Relaxed structures: Co5Si

In Co5Si, a fraction x of the Si atoms was replaced by Ge. Every composition used one cell of 12 atoms with 2 of these sites, and the atoms and the lattice relaxed.

Co5Si (Amm2), spin-polarized, relaxed in r2SCAN (our DFT code):
{"group": "Amm2", "cell": {"a": 4.055, "b": 7.408, "c": 4.276}, "sites": [["Co", "2b", 0.5, 0, 0.327], ["Co", "4d", 0, 0.1667, 0.4999], ["Co", "4e", 0.5, 0.1634, 0.8366], ["Si", "2a", 0, 0, 0.9999]]}

Co5Si (started in Amm2), spin-polarized, relaxed in PBEsol (our DFT code) (doubtful: it relaxed to a cell whose proportions differ from the given one's by over 8%):
{"group": "P-62m", "cell": {"a": 4.246, "c": 3.969}, "sites": [["Co", "2c", "1/3", "2/3", 0], ["Co", "3g", 0, 0.3326, 0.5], ["Si", "1a", 0, 0, 0]]}

Co5Si (started in Amm2), spin-polarized, relaxed in N12 (VASP):
{"group": "P-62m", "cell": {"a": 4.259, "c": 3.978}, "sites": [["Co", "2c", "1/3", "2/3", 0], ["Co", "3g", 0, 0.667, 0.5], ["Si", "1a", 0, 0, 0]]}

Co10SiGe (Imm2), spin-polarized, relaxed in PBEsol (our DFT code) (doubtful: it relaxed to a cell whose proportions differ from the given one's by over 8%):
{"group": "Imm2", "cell": {"a": 7.397, "b": 8.001, "c": 4.27}, "sites": [["Co", "4c", 0.1643, 0.5, 0.5008], ["Co", "4c", 0.1693, 0, 0.4991], ["Co", "4d", 0, 0.2524, 0.6655], ["Co", "8e", 0.1673, 0.2532, 0.1673], ["Ge", "2a", 0, 0, 0.9999], ["Si", "2b", 0, 0.5, 0.0001]]}

Co10SiGe (Imm2), spin-polarized, relaxed in N12 (VASP):
{"group": "Imm2", "cell": {"a": 7.41, "b": 8.004, "c": 4.277}, "sites": [["Co", "4c", 0.165, 0.5, 0.5003], ["Co", "4c", 0.1685, 0, 0.4997], ["Co", "4d", 0, 0.2521, 0.6654], ["Co", "8e", 0.1673, 0.2524, 0.1673], ["Ge", "2a", 0, 0, 0.0002], ["Si", "2b", 0, 0.5, 0.9998]]}

Co5Ge (Amm2), spin-polarized, relaxed in r2SCAN (our DFT code):
{"group": "Amm2", "cell": {"a": 4.111, "b": 7.507, "c": 4.332}, "sites": [["Co", "2b", 0.5, 0, 0.3322], ["Co", "4d", 0, 0.1667, 0.4998], ["Co", "4e", 0.5, 0.166, 0.8341], ["Ge", "2a", 0, 0, 0.9999]]}

Co5Ge (Amm2), spin-polarized, relaxed in PBEsol (our DFT code) (doubtful: it relaxed to a cell whose proportions differ from the given one's by over 8%):
{"group": "Amm2", "cell": {"a": 4.028, "b": 7.441, "c": 4.295}, "sites": [["Co", "2b", 0.5, 0, 0.337], ["Co", "4d", 0, 0.1666, 0.5], ["Co", "4e", 0.5, 0.1685, 0.8315], ["Ge", "2a", 0, 0, 0.9999]]}
